Crystal record: ZrTi2VGe2 (P4mm)

ZrTi2VGe2 was modelled from ZrTi2TaGe2 (P4mm) by replacing Ta by V.

How was it computed?
Our DFT code relaxed the cell in r2SCAN, with our DFT code's soft PAW datasets, plane waves to 500 eV, Gaussian smearing of 0.1 eV. A copy was also relaxed with PBEsol (our DFT code).

Computing times, on virtual CPUs of a shared AMD EPYC server
Method | k-points | One run
r2SCAN (our DFT code) | 10×10×5 | 62 s on 1 CPU
PBEsol (our DFT code) | 10×10×5 | 36 s on 1 CPU
rSCAN (GPAW) | 10×10×5 | not given
HSE06 (our DFT code) | 8×8×4 | 48 s on 4 CPUs
HISS (our DFT code) | 8×8×4 | 55 s on 4 CPUs
One run is the wall time to compute the 6-atom cell from scratch, at fixed geometry with those k-points, plus any analysis of its bands, orbitals and charges, which differs between methods.

The plasma energy is the unscreened one, from the bands' slopes on the Fermi surface, which was sampled on a fine grid of its own, and not on the k-mesh. It is not the plasmon's energy, which is shifted by transitions between bands. Among metals that have been measured, Drude fits to optical data mostly come within 10% of such values for simple and noble metals. They are up to about 40% lower for transition metals and their compounds, and lower still for strongly correlated ones. The mean over directions is a root mean square, and can be far from the value in any one direction: here the values in the basal plane and along c differ by a factor of up to 1.6. The resistivity is only the part that phonons cause in a perfect, ordered crystal, by the Boltzmann equation with harmonic phonons and no thermal expansion. In tests, half of 74 compounds measured 1.1 to 2 times r2SCAN's value, or 1.2 to 2.1 times PBEsol's, in part from their defects. A quarter measured more, carbides often several times as much, and a few about a third less than was computed. With a mean free path under about 3 nm a real metal's resistivity begins to saturate. That is left out, and may be why PBEsol puts titanium's and vanadium's about 25% high. Vanadium's is 60% high in r2SCAN, which makes its coupling too strong. The mean over directions is the inverse of the mean conductivity, and is near a polycrystal's value.

Where are the atoms?
data_ZrTi2VGe2
_symmetry_space_group_name_H-M 'P4mm'
_symmetry_Int_Tables_number 99
_cell_length_a 3.705
_cell_length_b 3.705
_cell_length_c 7.28
_cell_angle_alpha 90
_cell_angle_beta 90
_cell_angle_gamma 90
loop_
_atom_site_label
_atom_site_fract_x
_atom_site_fract_y
_atom_site_fract_z
Ti1 0 0.5 0.3752
Ge1 0 0 0.6364
Ge2 0.5 0.5 0.1049
Zr1 0 0 0.002
V1 0.5 0.5 0.7249

What is known of its stability?
At 0 K, r2SCAN finds no imaginary vibration in a supercell of 192 atoms.

What does the calculation predict?
Method | Formation energy (eV/atom) | Volume per atom (Å³) | Resistivity from phonons at 300 K (mean over directions), in μΩ cm | Drude plasma energy (mean over directions), in eV
r2SCAN | −0.532 | 16.65 | 51.8 | 3.53
PBEsol | −0.542 | 16.21 | 46.5 | 3.43

It has no band gap in r2SCAN, and the states at the Fermi level are mainly Ti d and V d. It has none in HSE06 or HISS either.